Relaxed structures: Ta3NbC3

In Ta3NbC3, a fraction x of the Ta atoms was replaced by W. Every composition used one cell of 14 atoms with 6 of these sites, and the atoms and the lattice relaxed.

Ta3NbC3 (Cm), relaxed in PBEsol (VASP):
{"group": "Cm", "cell": {"a": 5.384, "b": 3.107, "c": 10.325, "beta": 100.01}, "sites": [["C", "2a", 0.0033, 0.5, 0.5095], ["C", "2a", 0.0841, 0, 0.2526], ["C", "2a", 0.4958, 0.5, 0.9876], ["Nb", "2a", 0.2947, 0.5, 0.3837], ["Ta", "2a", 0.1243, 0.5, 0.8732], ["Ta", "2a", 0.2095, 0, 0.6281], ["Ta", "2a", 0.3733, 0, 0.1203]]}

Ta3NbC3 (Cm), relaxed in r2SCAN (VASP):
{"group": "Cm", "cell": {"a": 5.423, "b": 3.13, "c": 10.411, "beta": 99.99}, "sites": [["C", "2a", 0.0039, 0.5, 0.5112], ["C", "2a", 0.0836, 0, 0.2512], ["C", "2a", 0.4953, 0.5, 0.9862], ["Nb", "2a", 0.2948, 0.5, 0.384], ["Ta", "2a", 0.1245, 0.5, 0.8736], ["Ta", "2a", 0.2097, 0, 0.629], ["Ta", "2a", 0.3731, 0, 0.1198]]}

Ta3NbC3 (Cm), relaxed in PBE (SIESTA):
{"group": "Cm", "cell": {"a": 5.429, "b": 3.134, "c": 10.411, "beta": 100.03}, "sites": [["C", "2a", 0.0035, 0.5, 0.5101], ["C", "2a", 0.084, 0, 0.2522], ["C", "2a", 0.4956, 0.5, 0.9871], ["Nb", "2a", 0.2947, 0.5, 0.3838], ["Ta", "2a", 0.1243, 0.5, 0.8731], ["Ta", "2a", 0.2096, 0, 0.6284], ["Ta", "2a", 0.3733, 0, 0.1203]]}

Ta5WNb2C6 (Pm), relaxed in PBE (SIESTA):
{"group": "Pm", "cell": {"a": 5.41, "b": 3.125, "c": 10.371, "beta": 100.01}, "sites": [["C", "1a", 0.0791, 0, 0.2488], ["C", "1a", 0.5024, 0, 0.5098], ["C", "1a", 0.994, 0, 0.9896], ["C", "1b", 0.0036, 0.5, 0.5102], ["C", "1b", 0.4995, 0.5, 0.9891], ["C", "1b", 0.5869, 0.5, 0.2505], ["Nb", "1a", 0.7946, 0, 0.3835], ["Nb", "1b", 0.2943, 0.5, 0.3839], ["Ta", "1a", 0.2094, 0, 0.6295], ["Ta", "1a", 0.3742, 0, 0.1214], ["Ta", "1a", 0.6244, 0, 0.8724], ["Ta", "1b", 0.1255, 0.5, 0.8737], ["Ta", "1b", 0.7095, 0.5, 0.6289], ["W", "1b", 0.8728, 0.5, 0.1188]]}

TaW2NbC3 (Cm), relaxed in PBEsol (VASP):
{"group": "Cm", "cell": {"a": 5.302, "b": 3.062, "c": 10.147, "beta": 100.01}, "sites": [["C", "2a", 0.003, 0, 0.0098], ["C", "2a", 0.417, 0.5, 0.7506], ["C", "2a", 0.4947, 0, 0.4834], ["Nb", "2a", 0.2045, 0, 0.6132], ["Ta", "2a", 0.3777, 0, 0.1351], ["W", "2a", 0.1272, 0.5, 0.8811], ["W", "2a", 0.2909, 0.5, 0.3718]]}

TaW2NbC3 (Cm), relaxed in r2SCAN (VASP):
{"group": "Cm", "cell": {"a": 5.339, "b": 3.082, "c": 10.195, "beta": 100.03}, "sites": [["C", "2a", 0.0063, 0.5, 0.5193], ["C", "2a", 0.0824, 0, 0.2476], ["C", "2a", 0.4963, 0.5, 0.9886], ["Nb", "2a", 0.296, 0.5, 0.3878], ["Ta", "2a", 0.1221, 0.5, 0.8644], ["W", "2a", 0.2097, 0, 0.6298], ["W", "2a", 0.3721, 0, 0.1176]]}

TaW2NbC3 (Cm), relaxed in PBE (SIESTA):
{"group": "Cm", "cell": {"a": 5.351, "b": 3.09, "c": 10.243, "beta": 100.0}, "sites": [["C", "2a", 0.0031, 0, 0.0102], ["C", "2a", 0.4171, 0.5, 0.751], ["C", "2a", 0.4946, 0, 0.483], ["Nb", "2a", 0.2046, 0, 0.6132], ["Ta", "2a", 0.3777, 0, 0.1351], ["W", "2a", 0.1271, 0.5, 0.8811], ["W", "2a", 0.2908, 0.5, 0.3715]]}

TaW5Nb2C6 (Pm), relaxed in PBE (SIESTA):
{"group": "Pm", "cell": {"a": 5.302, "b": 3.063, "c": 10.297, "beta": 99.87}, "sites": [["C", "1a", 0.0826, 0, 0.249], ["C", "1a", 0.5047, 0, 0.5174], ["C", "1a", 0.9995, 0, 0.9883], ["C", "1b", 0.0069, 0.5, 0.517], ["C", "1b", 0.4932, 0.5, 0.9899], ["C", "1b", 0.584, 0.5, 0.249], ["Nb", "1a", 0.7952, 0, 0.3863], ["Nb", "1b", 0.2956, 0.5, 0.3852], ["Ta", "1a", 0.6206, 0, 0.8646], ["W", "1a", 0.2086, 0, 0.6312], ["W", "1a", 0.3734, 0, 0.12], ["W", "1b", 0.12, 0.5, 0.862], ["W", "1b", 0.7115, 0.5, 0.6294], ["W", "1b", 0.8742, 0.5, 0.1208]]}

W3NbC3 (Cm), relaxed in PBEsol (VASP):
{"group": "Cm", "cell": {"a": 5.223, "b": 3.012, "c": 10.208, "beta": 99.84}, "sites": [["C", "2a", 0.0064, 0.5, 0.5176], ["C", "2a", 0.0832, 0, 0.2493], ["C", "2a", 0.4953, 0.5, 0.9874], ["Nb", "2a", 0.2957, 0.5, 0.3853], ["W", "2a", 0.1197, 0.5, 0.8619], ["W", "2a", 0.2112, 0, 0.6324], ["W", "2a", 0.3735, 0, 0.121]]}

W3NbC3 (Cm), relaxed in PBE (SIESTA):
{"group": "Cm", "cell": {"a": 5.272, "b": 3.04, "c": 10.302, "beta": 99.85}, "sites": [["C", "2a", 0.0047, 0, 0.0128], ["C", "2a", 0.417, 0.5, 0.7511], ["C", "2a", 0.4936, 0, 0.482], ["Nb", "2a", 0.2045, 0, 0.6146], ["W", "2a", 0.1266, 0.5, 0.8791], ["W", "2a", 0.2886, 0.5, 0.3674], ["W", "2a", 0.38, 0, 0.1381]]}
